Relaxed structures: GaAl3P2Sb2

In GaAl3P2Sb2, every Ga atom was replaced by B or In. Each began in the structure of GaAl3P2Sb2, and the atoms and the lattice relaxed within its symmetry.

GaAl3P2Sb2 (Cm), relaxed in BEEF-vdW (VASP):
{"group": "Cm", "cell": {"a": 13.716, "b": 4.153, "c": 7.209, "beta": 100.02}, "sites": [["Al", "2a", 0.0077, 0.5, 0.48], ["Al", "2a", 0.2629, 0.5, 0.2748], ["Al", "2a", 0.4912, 0.5, 0.0249], ["Ga", "2a", 0.2378, 0, 0.7233], ["P", "2a", 0.185, 0.5, 0.549], ["P", "2a", 0.4416, 0.5, 0.326], ["Sb", "2a", 0.1889, 0, 0.0681], ["Sb", "2a", 0.4349, 0, 0.804]]}

GaAl3P2Sb2 (Cm), relaxed in HSEsol+SOC (our DFT code):
{"group": "Cm", "cell": {"a": 13.499, "b": 4.079, "c": 7.082, "beta": 100.02}, "sites": [["Al", "2a", 0.0076, 0.5, 0.4813], ["Al", "2a", 0.2623, 0.5, 0.274], ["Al", "2a", 0.4917, 0.5, 0.0229], ["Ga", "2a", 0.2381, 0, 0.7243], ["P", "2a", 0.1858, 0.5, 0.5523], ["P", "2a", 0.4417, 0.5, 0.3256], ["Sb", "2a", 0.189, 0, 0.0664], ["Sb", "2a", 0.4339, 0, 0.8033]]}

BAl3P2Sb2 (Cm), relaxed in PBEsol (our DFT code):
{"group": "Cm", "cell": {"a": 13.19, "b": 3.876, "c": 6.899, "beta": 99.67}, "sites": [["Al", "2a", 0.0134, 0.5, 0.495], ["Al", "2a", 0.2627, 0.5, 0.2774], ["Al", "2a", 0.4898, 0.5, 0.0164], ["B", "2a", 0.239, 0, 0.7243], ["P", "2a", 0.1957, 0.5, 0.5841], ["P", "2a", 0.4457, 0.5, 0.3276], ["Sb", "2a", 0.1904, 0, 0.0322], ["Sb", "2a", 0.4133, 0, 0.7931]]}

BAl3P2Sb2 (Cm), relaxed in BEEF-vdW (VASP):
{"group": "Cm", "cell": {"a": 13.319, "b": 3.942, "c": 6.973, "beta": 99.74}, "sites": [["Al", "2a", 0.0126, 0.5, 0.4929], ["Al", "2a", 0.2634, 0.5, 0.277], ["Al", "2a", 0.4892, 0.5, 0.0168], ["B", "2a", 0.2394, 0, 0.7258], ["P", "2a", 0.1947, 0.5, 0.5807], ["P", "2a", 0.446, 0.5, 0.3274], ["Sb", "2a", 0.1904, 0, 0.035], ["Sb", "2a", 0.4144, 0, 0.7944]]}

BAl3P2Sb2 (Cm), relaxed in HSE06 (our DFT code):
{"group": "Cm", "cell": {"a": 13.207, "b": 3.902, "c": 6.9, "beta": 99.73}, "sites": [["Al", "2a", 0.0119, 0.5, 0.494], ["Al", "2a", 0.2628, 0.5, 0.275], ["Al", "2a", 0.4897, 0.5, 0.0146], ["B", "2a", 0.2401, 0, 0.7283], ["P", "2a", 0.1947, 0.5, 0.5817], ["P", "2a", 0.4459, 0.5, 0.3263], ["Sb", "2a", 0.1906, 0, 0.0352], ["Sb", "2a", 0.4141, 0, 0.7949]]}

BAl3P2Sb2 (Cm), relaxed in HSEsol+SOC (our DFT code):
{"group": "Cm", "cell": {"a": 13.141, "b": 3.874, "c": 6.863, "beta": 99.7}, "sites": [["Al", "2a", 0.0121, 0.5, 0.4946], ["Al", "2a", 0.2627, 0.5, 0.2751], ["Al", "2a", 0.4899, 0.5, 0.0145], ["B", "2a", 0.24, 0, 0.7278], ["P", "2a", 0.1949, 0.5, 0.5823], ["P", "2a", 0.4458, 0.5, 0.3264], ["Sb", "2a", 0.1906, 0, 0.0346], ["Sb", "2a", 0.4139, 0, 0.7946]]}

InAl3P2Sb2 (Cm), relaxed in r2SCAN (our DFT code):
{"group": "Cm", "cell": {"a": 13.765, "b": 4.195, "c": 7.266, "beta": 99.78}, "sites": [["Al", "2a", 0.0049, 0.5, 0.4766], ["Al", "2a", 0.2622, 0.5, 0.2726], ["Al", "2a", 0.4934, 0.5, 0.0271], ["In", "2a", 0.2378, 0, 0.7249], ["P", "2a", 0.18, 0.5, 0.5345], ["P", "2a", 0.4395, 0.5, 0.3243], ["Sb", "2a", 0.1886, 0, 0.081], ["Sb", "2a", 0.4437, 0, 0.8089]]}

InAl3P2Sb2 (Cm), relaxed in PBEsol (our DFT code):
{"group": "Cm", "cell": {"a": 13.719, "b": 4.183, "c": 7.236, "beta": 99.82}, "sites": [["Al", "2a", 0.005, 0.5, 0.4761], ["Al", "2a", 0.2626, 0.5, 0.2726], ["Al", "2a", 0.4928, 0.5, 0.0274], ["In", "2a", 0.2376, 0, 0.7245], ["P", "2a", 0.1803, 0.5, 0.5348], ["P", "2a", 0.4398, 0.5, 0.3255], ["Sb", "2a", 0.1884, 0, 0.0807], ["Sb", "2a", 0.4436, 0, 0.8084]]}

InAl3P2Sb2 (Cm), relaxed in BEEF-vdW (VASP):
{"group": "Cm", "cell": {"a": 13.89, "b": 4.236, "c": 7.345, "beta": 99.74}, "sites": [["Al", "2a", 0.0051, 0.5, 0.4756], ["Al", "2a", 0.2627, 0.5, 0.2732], ["Al", "2a", 0.4929, 0.5, 0.0288], ["In", "2a", 0.2374, 0, 0.7242], ["P", "2a", 0.1795, 0.5, 0.5322], ["P", "2a", 0.4395, 0.5, 0.3249], ["Sb", "2a", 0.1885, 0, 0.082], ["Sb", "2a", 0.4444, 0, 0.8092]]}

InAl3P2Sb2 (Cm), relaxed in HSEsol+SOC (our DFT code):
{"group": "Cm", "cell": {"a": 13.661, "b": 4.162, "c": 7.206, "beta": 99.8}, "sites": [["Al", "2a", 0.0049, 0.5, 0.4767], ["Al", "2a", 0.2622, 0.5, 0.2725], ["Al", "2a", 0.4932, 0.5, 0.0265], ["In", "2a", 0.2378, 0, 0.7252], ["P", "2a", 0.1804, 0.5, 0.5359], ["P", "2a", 0.4397, 0.5, 0.3246], ["Sb", "2a", 0.1885, 0, 0.0803], ["Sb", "2a", 0.4433, 0, 0.8083]]}

InAl3P2Sb2 (Cm), held on the lattice of GaAl3P2Sb2, relaxed in r2SCAN (our DFT code):
{"group": "Cm", "cell": {"a": 13.591, "b": 4.111, "c": 7.131, "beta": 100.05}, "sites": [["Al", "2a", 0.005, 0.5, 0.4765], ["Al", "2a", 0.263, 0.5, 0.2729], ["Al", "2a", 0.493, 0.5, 0.0281], ["In", "2a", 0.2378, 0, 0.725], ["P", "2a", 0.1797, 0.5, 0.5333], ["P", "2a", 0.4396, 0.5, 0.3257], ["Sb", "2a", 0.1881, 0, 0.0805], ["Sb", "2a", 0.4437, 0, 0.808]]}

InAl3P2Sb2 (Cm), held on the lattice of GaAl3P2Sb2, relaxed in PBEsol (our DFT code):
{"group": "Cm", "cell": {"a": 13.552, "b": 4.1, "c": 7.109, "beta": 100.06}, "sites": [["Al", "2a", 0.0053, 0.5, 0.4761], ["Al", "2a", 0.2634, 0.5, 0.2727], ["Al", "2a", 0.4923, 0.5, 0.0285], ["In", "2a", 0.2376, 0, 0.7247], ["P", "2a", 0.1801, 0.5, 0.5335], ["P", "2a", 0.4399, 0.5, 0.3271], ["Sb", "2a", 0.1877, 0, 0.0801], ["Sb", "2a", 0.4436, 0, 0.8074]]}

InAl3P2Sb2 (Cm), held on the lattice of GaAl3P2Sb2, relaxed in BEEF-vdW (VASP):
{"group": "Cm", "cell": {"a": 13.715, "b": 4.154, "c": 7.208, "beta": 100.03}, "sites": [["Al", "2a", 0.0053, 0.5, 0.4755], ["Al", "2a", 0.2635, 0.5, 0.2733], ["Al", "2a", 0.4925, 0.5, 0.0297], ["In", "2a", 0.2374, 0, 0.7242], ["P", "2a", 0.1794, 0.5, 0.5312], ["P", "2a", 0.4396, 0.5, 0.3265], ["Sb", "2a", 0.1879, 0, 0.0813], ["Sb", "2a", 0.4444, 0, 0.8083]]}

InAl3P2Sb2 (Cm), held on the lattice of GaAl3P2Sb2, relaxed in HSE06 (our DFT code):
{"group": "Cm", "cell": {"a": 13.583, "b": 4.109, "c": 7.128, "beta": 100.03}, "sites": [["Al", "2a", 0.005, 0.5, 0.4763], ["Al", "2a", 0.2629, 0.5, 0.2729], ["Al", "2a", 0.493, 0.5, 0.0278], ["In", "2a", 0.2378, 0, 0.7252], ["P", "2a", 0.1799, 0.5, 0.5339], ["P", "2a", 0.4396, 0.5, 0.3256], ["Sb", "2a", 0.188, 0, 0.0805], ["Sb", "2a", 0.4437, 0, 0.8078]]}

InAl3P2Sb2 (Cm), held on the lattice of GaAl3P2Sb2, relaxed in HSEsol+SOC (our DFT code):
{"group": "Cm", "cell": {"a": 13.499, "b": 4.08, "c": 7.081, "beta": 100.03}, "sites": [["Al", "2a", 0.0052, 0.5, 0.4766], ["Al", "2a", 0.263, 0.5, 0.2727], ["Al", "2a", 0.4928, 0.5, 0.0275], ["In", "2a", 0.2379, 0, 0.7253], ["P", "2a", 0.1802, 0.5, 0.5346], ["P", "2a", 0.4398, 0.5, 0.326], ["Sb", "2a", 0.1879, 0, 0.0798], ["Sb", "2a", 0.4433, 0, 0.8074]]}
